Crystal record: Nb3Co2NiSi3 (P3m1)

This crystal was modelled from V3Co2NiSi3 (P3m1; itself made from CoSi2 by substitution) by replacing V by Nb.

Method
The geometry is from PBE (VASP, 500 eV cutoff) under symmetry constraints. Values from the machine-learned potential PET-OMat-S and LDA (our DFT code) follow a separate relaxation.

Computing times, on virtual CPUs of a shared Intel Xeon (Granite Rapids) server
Method | k-points | One run
PBE (VASP) | 10×10×3 | not given
LDA (our DFT code) | 10×10×3 | 26 s on 1 CPU
r2SCAN (VASP) | 10×10×3 | not given
PET-OMat-S | n/a | under 1 s on 1 CPU
One run is the wall time to compute the 9-atom cell from scratch, at fixed geometry with those k-points, plus any analysis of its bands, orbitals and charges, which differs between methods.

The density of states is a broadened average over interpolated bands, and can be 20% or more from the value at the Fermi level itself. The properties listed below are for a state with no moment on Co or Ni.

Properties
Formation energy (eV/atom): PBE gives −0.337, PET-OMat-S gives −0.314, LDA gives −0.409
Volume per atom (Å³): PBE gives 15.19, PET-OMat-S gives 15.28, LDA gives 14.44
Bulk modulus (GPa): PET-OMat-S gives 164
Density of states at E_F (states/eV per atom): PBE gives 0.53, LDA gives 0.52

It has no band gap in PBE.

Stability
At 0 K, PET-OMat-S finds no imaginary vibration in a supercell of 36 atoms.

Structure
The crystal is trigonal (P3m1). Its primitive cell in POSCAR format:
Nb3Co2NiSi3
1.0
3.4133 0 -1.9707
-3.4133 0 -1.9707
0 10.1633 0
Si Nb Co Ni
3 3 2 1
Direct
0.6667 0.3333 0.4176
0.3333 0.6667 0.5715
0.3333 0.6667 0.0949
0 0 0.7308
0.6667 0.3333 0.929
0 0 0.258
0.6667 0.3333 0.6466
0.3333 0.6667 0.3379
0 0 0.0139